Relaxed structures: Ga5AlN5P

Hydrostatic pressure was applied to Ga5AlN5P. The atoms and the lattice relaxed at each pressure.

Ga5AlN5P (P3m1), at 4 GPa, relaxed in PBEsol (VASP):
{"group": "P3m1", "cell": {"a": 3.232, "c": 16.1}, "sites": [["Al", "1a", 0, 0, 0.1717], ["Ga", "1a", 0, 0, 0.4844], ["Ga", "1a", 0, 0, 0.8599], ["Ga", "1c", "2/3", "1/3", 0.0172], ["Ga", "1c", "2/3", "1/3", 0.3265], ["Ga", "1c", "2/3", "1/3", 0.6428], ["N", "1a", 0, 0, 0.2887], ["N", "1a", 0, 0, 0.6058], ["N", "1a", 0, 0, 0.9796], ["N", "1c", "2/3", "1/3", 0.1381], ["N", "1c", "2/3", "1/3", 0.4475], ["P", "1c", "2/3", "1/3", 0.7877]]}

Ga5AlN5P (P3m1), at 8 GPa, relaxed in PBEsol (VASP):
{"group": "P3m1", "cell": {"a": 3.208, "c": 15.994}, "sites": [["Al", "1a", 0, 0, 0.1717], ["Ga", "1a", 0, 0, 0.4845], ["Ga", "1a", 0, 0, 0.86], ["Ga", "1c", "2/3", "1/3", 0.0172], ["Ga", "1c", "2/3", "1/3", 0.3265], ["Ga", "1c", "2/3", "1/3", 0.6428], ["N", "1a", 0, 0, 0.2888], ["N", "1a", 0, 0, 0.6058], ["N", "1a", 0, 0, 0.9797], ["N", "1c", "2/3", "1/3", 0.1383], ["N", "1c", "2/3", "1/3", 0.4476], ["P", "1c", "2/3", "1/3", 0.7872]]}

Ga5AlN5P (P3m1), at 16 GPa, relaxed in PBEsol (VASP):
{"group": "P3m1", "cell": {"a": 3.164, "c": 15.81}, "sites": [["Al", "1a", 0, 0, 0.1716], ["Ga", "1a", 0, 0, 0.4845], ["Ga", "1a", 0, 0, 0.8602], ["Ga", "1c", "2/3", "1/3", 0.0173], ["Ga", "1c", "2/3", "1/3", 0.3265], ["Ga", "1c", "2/3", "1/3", 0.643], ["N", "1a", 0, 0, 0.2888], ["N", "1a", 0, 0, 0.6058], ["N", "1a", 0, 0, 0.9799], ["N", "1c", "2/3", "1/3", 0.1384], ["N", "1c", "2/3", "1/3", 0.4475], ["P", "1c", "2/3", "1/3", 0.7863]]}
